Relaxed structures: Zr5Sn3P

In Zr5Sn3P, one P atom in 4 was replaced by As or Bi. All runs used one cell of 36 atoms, in which the atoms and the lattice relaxed.

Zr5Sn3P (P63/mcm), relaxed in HISS:
{"group": "P6_3/mcm", "cell": {"a": 8.546, "c": 5.925}, "sites": [["P", "2b", 0, 0, 0], ["Sn", "6g", 0, 0.4004, 0.75], ["Zr", "4d", "1/3", "2/3", 0], ["Zr", "6g", 0, 0.2495, 0.25]]}

As substituting for P in Zr5Sn3P (P63/mcm), 1 in 4, relaxed in r2SCAN:
{"group": "P-31m", "cell": {"a": 8.616, "c": 11.907}, "sites": [["As", "1a", 0, 0, 0], ["P", "1b", 0, 0, 0.5], ["P", "2e", 0, 0, 0.2496], ["Sn", "6k", 0, 0.3977, 0.8754], ["Sn", "6k", 0, 0.4, 0.3755], ["Zr", "2c", "1/3", "2/3", 0], ["Zr", "2d", "1/3", "2/3", 0.5], ["Zr", "4h", "1/3", "2/3", 0.25], ["Zr", "6k", 0, 0.25, 0.625], ["Zr", "6k", 0, 0.2553, 0.1286]]}

As substituting for P in Zr5Sn3P (P63/mcm), 1 in 4, relaxed in PBEsol:
{"group": "P-31m", "cell": {"a": 8.541, "c": 11.743}, "sites": [["As", "1a", 0, 0, 0], ["P", "1b", 0, 0, 0.5], ["P", "2e", 0, 0, 0.2494], ["Sn", "6k", 0, 0.3966, 0.8754], ["Sn", "6k", 0, 0.3991, 0.3756], ["Zr", "2c", "1/3", "2/3", 0], ["Zr", "2d", "1/3", "2/3", 0.5], ["Zr", "4h", "1/3", "2/3", 0.25], ["Zr", "6k", 0, 0.2506, 0.625], ["Zr", "6k", 0, 0.2563, 0.1285]]}

As substituting for P in Zr5Sn3P (P63/mcm), 1 in 4, relaxed in HSE06:
{"group": "P-31m", "cell": {"a": 8.584, "c": 11.846}, "sites": [["As", "1a", 0, 0, 0], ["P", "1b", 0, 0, 0.5], ["P", "2e", 0, 0, 0.2495], ["Sn", "6k", 0, 0.3979, 0.8754], ["Sn", "6k", 0, 0.4003, 0.3755], ["Zr", "2c", "1/3", "2/3", 0], ["Zr", "2d", "1/3", "2/3", 0.5], ["Zr", "4h", "1/3", "2/3", 0.25], ["Zr", "6k", 0, 0.2497, 0.625], ["Zr", "6k", 0, 0.2553, 0.1286]]}

As substituting for P in Zr5Sn3P (P63/mcm), 1 in 4, relaxed in HISS:
{"group": "P-31m", "cell": {"a": 8.564, "c": 11.843}, "sites": [["As", "1a", 0, 0, 0], ["P", "1b", 0, 0, 0.5], ["P", "2e", 0, 0, 0.2495], ["Sn", "6k", 0, 0.3983, 0.8754], ["Sn", "6k", 0, 0.4006, 0.3755], ["Zr", "2c", "1/3", "2/3", 0], ["Zr", "2d", "1/3", "2/3", 0.5], ["Zr", "4h", "1/3", "2/3", 0.25], ["Zr", "6k", 0, 0.2496, 0.6251], ["Zr", "6k", 0, 0.255, 0.1286]]}

Bi substituting for P in Zr5Sn3P (P63/mcm), 1 in 4, relaxed in r2SCAN:
{"group": "P-31m", "cell": {"a": 8.657, "c": 11.976}, "sites": [["Bi", "1a", 0, 0, 0], ["P", "1b", 0, 0, 0.5], ["P", "2e", 0, 0, 0.2488], ["Sn", "6k", 0, 0.3926, 0.8762], ["Sn", "6k", 0, 0.4014, 0.3776], ["Zr", "2c", "1/3", "2/3", 0], ["Zr", "2d", "1/3", "2/3", 0.5], ["Zr", "4h", "1/3", "2/3", 0.2504], ["Zr", "6k", 0, 0.2491, 0.6247], ["Zr", "6k", 0, 0.2681, 0.1381]]}

Bi substituting for P in Zr5Sn3P (P63/mcm), 1 in 4, relaxed in PBEsol:
{"group": "P-31m", "cell": {"a": 8.578, "c": 11.82}, "sites": [["Bi", "1a", 0, 0, 0], ["P", "1b", 0, 0, 0.5], ["P", "2e", 0, 0, 0.2487], ["Sn", "6k", 0, 0.3914, 0.8765], ["Sn", "6k", 0, 0.4006, 0.3779], ["Zr", "2c", "1/3", "2/3", 0], ["Zr", "2d", "1/3", "2/3", 0.5], ["Zr", "4h", "1/3", "2/3", 0.2504], ["Zr", "6k", 0, 0.2495, 0.6247], ["Zr", "6k", 0, 0.269, 0.138]]}

Bi substituting for P in Zr5Sn3P (P63/mcm), 1 in 4, relaxed in HSE06:
{"group": "P-31m", "cell": {"a": 8.623, "c": 11.92}, "sites": [["Bi", "1a", 0, 0, 0], ["P", "1b", 0, 0, 0.5], ["P", "2e", 0, 0, 0.2487], ["Sn", "6k", 0, 0.3929, 0.8763], ["Sn", "6k", 0, 0.4017, 0.3776], ["Zr", "2c", "1/3", "2/3", 0], ["Zr", "2d", "1/3", "2/3", 0.5], ["Zr", "4h", "1/3", "2/3", 0.2503], ["Zr", "6k", 0, 0.2487, 0.6247], ["Zr", "6k", 0, 0.2678, 0.1381]]}

Bi substituting for P in Zr5Sn3P (P63/mcm), 1 in 4, relaxed in HISS:
{"group": "P-31m", "cell": {"a": 8.605, "c": 11.91}, "sites": [["Bi", "1a", 0, 0, 0], ["P", "1b", 0, 0, 0.5], ["P", "2e", 0, 0, 0.2486], ["Sn", "6k", 0, 0.3933, 0.8762], ["Sn", "6k", 0, 0.402, 0.3775], ["Zr", "2c", "1/3", "2/3", 0], ["Zr", "2d", "1/3", "2/3", 0.5], ["Zr", "4h", "1/3", "2/3", 0.2504], ["Zr", "6k", 0, 0.2486, 0.6248], ["Zr", "6k", 0, 0.2675, 0.138]]}
